Relaxed structures: TiS

Films of TiS were cut with (100) or (110) faces. Each has the bulk's composition, and bare surfaces. The in-plane lattice was held at the bulk's, and all atoms relaxed.

TiS (I41md), relaxed in r2SCAN+D3(BJ)-ATM:
{"group": "I4_1md", "cell": {"a": 3.217, "c": 11.305}, "sites": [["S", "4a", 0, 0, 0.584], ["Ti", "4a", 0, 0, 0]]}

The (100) surface of TiS (I41md), 11.2 Å film, relaxed in r2SCAN:
28
Lattice="11.3609 0 0 0 3.2293 0 0 0 22.587" pbc="T T F"
S 3.945 0 6.326
Ti 8.164 0 6.488
S 0.965 1.615 6.477
Ti 5.749 1.615 6.609
Ti 2.87 1.615 7.937
Ti 0.073 0 8.005
S 9.432 1.615 7.97
S 6.612 0 8.193
S 3.777 0 9.649
Ti 8.549 0 9.675
S 0.992 1.615 9.66
Ti 5.663 1.615 9.736
Ti 0.035 0 11.294
S 6.659 0 11.294
Ti 2.861 1.615 11.294
S 9.516 1.615 11.294
S 3.777 0 12.938
Ti 8.549 0 12.912
S 0.992 1.615 12.927
Ti 5.663 1.615 12.851
S 6.612 0 14.394
Ti 0.073 0 14.583
Ti 2.87 1.615 14.65
S 9.432 1.615 14.617
Ti 5.749 1.615 15.978
Ti 8.164 0 16.099
S 0.965 1.615 16.11
S 3.945 0 16.261

The (100) surface of TiS (I41md), 11.2 Å film, relaxed in PBEsol:
28
Lattice="11.1969 0 0 0 3.1946 0 0 0 22.587" pbc="T T F"
S 3.869 0 6.392
Ti 8.114 0 6.549
S 0.943 1.597 6.513
Ti 5.662 1.597 6.658
Ti 0.05 0 8.04
Ti 2.829 1.597 7.985
S 9.291 1.597 8.033
S 6.521 0 8.21
S 3.722 0 9.67
Ti 8.421 0 9.695
S 0.972 1.597 9.67
Ti 5.583 1.597 9.745
Ti 0.034 0 11.294
S 6.559 0 11.294
Ti 2.813 1.597 11.294
S 9.377 1.597 11.294
Ti 5.583 1.597 12.842
S 3.722 0 12.917
Ti 8.421 0 12.892
S 0.972 1.597 12.917
S 6.521 0 14.377
Ti 0.05 0 14.547
Ti 2.829 1.597 14.602
S 9.291 1.597 14.554
Ti 5.662 1.597 15.929
Ti 8.114 0 16.038
S 0.943 1.597 16.074
S 3.869 0 16.195

The (100) surface of TiS (I41md), 11.2 Å film, relaxed in r2SCAN+D3(BJ)-ATM:
28
Lattice="11.3062 0 0 0 3.2164 0 0 0 22.587" pbc="T T F"
S 3.921 0 6.339
Ti 8.137 0 6.502
S 0.954 1.608 6.485
Ti 5.723 1.608 6.619
Ti 2.853 1.608 7.95
Ti 0.069 0 8.017
S 9.389 1.608 7.988
S 6.582 0 8.201
S 3.758 0 9.655
Ti 8.508 0 9.683
S 0.988 1.608 9.665
Ti 5.635 1.608 9.74
Ti 0.036 0 11.294
S 6.627 0 11.294
Ti 2.847 1.608 11.294
S 9.47 1.608 11.294
Ti 5.635 1.608 12.847
S 3.758 0 12.932
Ti 8.508 0 12.904
S 0.988 1.608 12.922
S 6.582 0 14.386
Ti 0.069 0 14.57
Ti 2.853 1.608 14.637
S 9.389 1.608 14.6
Ti 5.723 1.608 15.968
Ti 8.137 0 16.085
S 0.954 1.608 16.102
S 3.921 0 16.248

The (110) surface of TiS (I41md), 11.3 Å film, relaxed in r2SCAN:
20
Lattice="6.1223 0.0084 0 -1.7092 4.2351 0 0 0 23.1686" pbc="T T F"
S 1.291 1.848 6.297
Ti 2.988 0.047 6.668
S 3.587 3.881 7.471
Ti -0.782 2.099 7.672
Ti 2.217 2.132 8.674
S 0.466 3.852 8.786
Ti 4.392 4.209 9.842
S 4.369 1.743 9.869
S 1.322 1.752 11.017
Ti 1.35 4.23 11.03
Ti 5.265 2.116 12.139
S 3.528 3.874 12.152
Ti 2.185 2.087 13.326
S 0.454 3.856 13.3
S 4.382 1.739 14.383
Ti 0.01 0.011 14.495
Ti 1.424 4.221 15.496
S 1.381 1.759 15.698
Ti 5.194 2.169 16.5
S 3.497 3.969 16.871

The (110) surface of TiS (I41md), 11.3 Å film, relaxed in PBEsol:
20
Lattice="6.037 0.0004 0 -1.6908 4.1895 0 0 0 23.1686" pbc="T T F"
S 1.271 1.81 6.38
Ti 2.964 0.046 6.708
S 3.534 3.835 7.507
Ti -0.791 2.075 7.711
Ti 2.185 2.105 8.711
S 0.454 3.809 8.809
S 4.304 1.72 9.889
Ti 4.325 4.16 9.863
S 1.3 1.732 11.02
Ti 1.324 4.182 11.036
Ti 5.188 2.087 12.133
S 3.473 3.827 12.149
Ti 2.151 2.065 13.306
S 0.44 3.815 13.279
S 4.318 1.714 14.359
Ti 0.012 0.01 14.458
Ti 1.382 4.17 15.457
S 1.361 1.74 15.662
Ti 5.137 2.141 16.461
S 3.444 3.905 16.789

The (110) surface of TiS (I41md), 11.3 Å film, relaxed in r2SCAN+D3(BJ)-ATM:
20
Lattice="6.0934 0.0066 0 -1.7023 4.2181 0 0 0 23.1686" pbc="T T F"
S 1.282 1.84 6.307
Ti 2.976 0.051 6.68
S 3.571 3.862 7.483
Ti -0.782 2.089 7.683
Ti 2.206 2.122 8.686
S 0.463 3.836 8.795
Ti 4.37 4.19 9.85
S 4.348 1.734 9.876
S 1.315 1.744 11.018
Ti 1.342 4.211 11.032
Ti 5.24 2.105 12.137
S 3.511 3.856 12.151
Ti 2.175 2.078 13.319
S 0.45 3.84 13.293
S 4.361 1.73 14.374
Ti 0.01 0.01 14.483
Ti 1.414 4.202 15.485
S 1.375 1.75 15.686
Ti 5.171 2.163 16.489
S 3.478 3.952 16.861
